Relaxed structures: BaAl2HfO6

In BaAl2HfO6, every Al atom was replaced by Sc, Ti, Fe or La. Each began in the structure of BaAl2HfO6, and the atoms and the lattice relaxed within its symmetry.

BaSc2HfO6 (P4/mmm), unstable to distortion according to a learned potential, relaxed in PBEsol:
{"group": "P4/mmm", "cell": {"a": 3.948, "c": 8.107}, "sites": [["Ba", "1d", 0.5, 0.5, 0.5], ["Hf", "1c", 0.5, 0.5, 0], ["O", "1a", 0, 0, 0], ["O", "1b", 0, 0, 0.5], ["O", "4i", 0, 0.5, 0.1931], ["Sc", "2g", 0, 0, 0.2387]]}

BaFe2HfO6 (P4/mmm), spin-polarized, unstable to distortion according to a learned potential, relaxed in PBEsol:
{"group": "P4/mmm", "cell": {"a": 3.747, "c": 7.455}, "sites": [["Ba", "1d", 0.5, 0.5, 0.5], ["Fe", "2g", 0, 0, 0.2468], ["Hf", "1c", 0.5, 0.5, 0], ["O", "1a", 0, 0, 0], ["O", "1b", 0, 0, 0.5], ["O", "4i", 0, 0.5, 0.2035]]}

BaSc2HfO6 (P4/mmm), held on the lattice of BaAl2HfO6, relaxed in PBEsol:
{"group": "P4/mmm", "cell": {"a": 3.731, "c": 7.433}, "sites": [["Ba", "1d", 0.5, 0.5, 0.5], ["Hf", "1c", 0.5, 0.5, 0], ["O", "1a", 0, 0, 0], ["O", "1b", 0, 0, 0.5], ["O", "4i", 0, 0.5, 0.1968], ["Sc", "2g", 0, 0, 0.2473]]}
